Computed properties of Pd3PtTe4 (P-3m1)

The starting structure is that of PdTe (P6_3/mmc), with 1/4 of the Pd replaced by Pt in one ordered arrangement.

The geometry is from PBEsol (420 eV cutoff) under symmetry constraints. Values from the machine-learned potential SevenNet-0 follow a separate relaxation.

Computing times, on virtual CPUs of a shared Intel Xeon (Granite Rapids) server
Method | k-points | One run
PBEsol | 11×11×4 | 62 s on 2 CPUs
r2SCAN | 11×11×4 | 2.6 min on 1 CPU
SevenNet-0 | n/a | under 1 s on 1 CPU
One run is the wall time to compute the 8-atom cell from scratch, at fixed geometry with those k-points, plus any analysis of its bands, orbitals and charges, which differs between methods.

The density of states is a broadened average over interpolated bands, and can be 20% or more from the value at the Fermi level itself.

The crystal is trigonal (P-3m1). Its primitive cell in extended XYZ format, in Å:
8
Lattice="4.1683 0 0 -2.0842 3.6099 0 0 0 11.2251" pbc="T T T"
Pd 0 0 2.816
Pd 0 0 5.613
Pd 0 0 8.409
Te 0 2.407 1.378
Te 2.084 1.203 4.22
Te 0 2.407 7.005
Te 2.084 1.203 9.848
Pt 0 0 0

Property | Method and value
Formation energy (eV/atom) | PBEsol gives −0.340, SevenNet-0 gives −0.365
Volume per atom (Å³) | PBEsol gives 21.11, SevenNet-0 gives 22.39
Density of states at E_F (states/eV per atom) | PBEsol gives 0.50
Highest phonon at Γ (cm⁻¹) | PBEsol gives 179, SevenNet-0 gives 109

It has no band gap in PBEsol, and the states at the Fermi level are mainly Te p and Pd d.

At 0 K, PBEsol finds no imaginary vibration at the zone centre, though SevenNet-0 finds almost no stiffness against one strain.